Relaxed structures: BiCrO3

In BiCrO3 at 6 GPa, every Bi atom was replaced by Sc or Sb. Each began in the structure of BiCrO3, and the atoms and the lattice relaxed at 6 GPa within its symmetry.

ScCrO3 (P4mm), at 6 GPa, spin-polarized, relaxed in PBEsol (VASP):
{"group": "P4mm", "cell": {"a": 3.664, "c": 3.949}, "sites": [["Cr", "1b", 0.5, 0.5, 0.6348], ["O", "1b", 0.5, 0.5, 0.1631], ["O", "2c", 0, 0.5, 0.7144], ["Sc", "1a", 0, 0, 0.0018]]}

SbCrO3 (P4mm), at 6 GPa, spin-polarized, relaxed in PBEsol (VASP):
{"group": "P4mm", "cell": {"a": 3.759, "c": 3.939}, "sites": [["Cr", "1b", 0.5, 0.5, 0.6255], ["O", "1b", 0.5, 0.5, 0.1534], ["O", "2c", 0, 0.5, 0.709], ["Sb", "1a", 0, 0, 0.0315]]}
